AgYF2I2 (R3m)

AgYF2I2 was derived from NaYF2Cl2 (R3m; itself made from CaF2 by substitution) by replacing Cl by I, then replacing Na by Ag.

Our DFT code relaxed the cell in PBE+D3(BJ), with our DFT code's soft PAW datasets, plane waves to 420 eV, Gaussian smearing of 0.02 eV. That geometry also served for the hybrid PBE0 (VASP) and r2SCAN+rVV10+SOC (our DFT code).

Computing times, on virtual CPUs of a shared Intel Xeon (Granite Rapids) server
Method | k-points | One run
PBE+D3(BJ) (our DFT code) | 7×7×7 | 87 s on 1 CPU
r2SCAN+rVV10+SOC (our DFT code) | 7×7×7 | 6.2 min on 2 CPUs
PBE0 (VASP) | 4×4×4 | not given
One run is the wall time to compute the 6-atom cell from scratch, at fixed geometry with those k-points, plus any analysis of its bands, orbitals and charges, which differs between methods.

A machine-learned potential finds that this structure, once disturbed, distorts and gains at least 190 meV per atom. The formation energy's elemental references include the I2 molecule.

The crystal is trigonal (R3m). Its primitive cell in POSCAR format:
AgYF2I2
1.0
2.1101 3.6548 0
-2.1101 3.6548 0
0 -2.4365 10.387
F Ag I Y
2 1 2 1
Direct
0.7089 0.7089 0.1268
0.0966 0.0966 0.2898
0.4926 0.4926 0.4777
0.866 0.866 0.598
0.3028 0.3028 0.9085
0.0331 0.0331 0.0992

Y has 4 F at 1.98 to 2.45 and 3 I at 3.14 Å; Ag has 3 I at 2.74 Å.

At 0 K, PBE+D3(BJ) finds it unstable against strain.

Band gap (eV): PBE+D3(BJ) gives 0.99, PBE0 gives 2.55, r2SCAN+rVV10+SOC gives 0.90
Formation energy (eV/atom): PBE+D3(BJ) gives −2.094
Volume per atom (Å³): PBE+D3(BJ) gives 26.70
Harmonic-mean hole mass (m_e): PBE+D3(BJ) gives 0.68, r2SCAN+rVV10+SOC gives 0.60
Highest TO phonon at Γ (cm⁻¹): PBE+D3(BJ) gives 569

In PBE+D3(BJ) the gap is direct; the valence edge is mainly I p and Ag d.